Be2CGe (P63/mmc)

Be2CGe was derived from Ti2CGe (P63/mmc) by replacing Ti by Be.

PBE: plane-wave DFT (VASP), gave the structure
PET-OMat-S: machine-learned potential, relaxed for itself

Computing times, on virtual CPUs of a shared server
Method | k-points | One run
PBE (VASP) | 14×14×3 | 95 s on 1 CPU
PET-OMat-S | n/a | under 1 s on 1 CPU
One run is the wall time to compute the 8-atom cell from scratch, at fixed geometry with those k-points, plus any analysis of its bands, orbitals and charges, which differs between methods.

A machine-learned potential finds that this structure, once disturbed, distorts and gains at least 136 meV per atom. The density of states is a broadened average over interpolated bands, and can be 20% or more from the value at the Fermi level itself. The formation energy's elemental references include diamond-cubic C.

Property | PBE | PET-OMat-S
Formation energy (eV/atom) | 0.263 | 0.256
Volume per atom (Å³) | 11.18 | 12.24
Density of states at E_F (states/eV per atom) | 0.25 | n/a

It has no band gap in PBE.

At 0 K, PET-OMat-S finds it unstable, with imaginary vibration at the zone centre (down to 212i cm⁻¹). In PBE it is unstable against its elements.

data_Be2CGe
_symmetry_space_group_name_H-M 'P63/mmc'
_symmetry_Int_Tables_number 194
_cell_length_a 2.966
_cell_length_b 2.966
_cell_length_c 11.746
_cell_angle_alpha 90
_cell_angle_beta 90
_cell_angle_gamma 120
loop_
_atom_site_label
_atom_site_fract_x
_atom_site_fract_y
_atom_site_fract_z
C1 0 0 0
Be1 0.3333 0.6667 0.0471
Ge1 0.6667 0.3333 0.25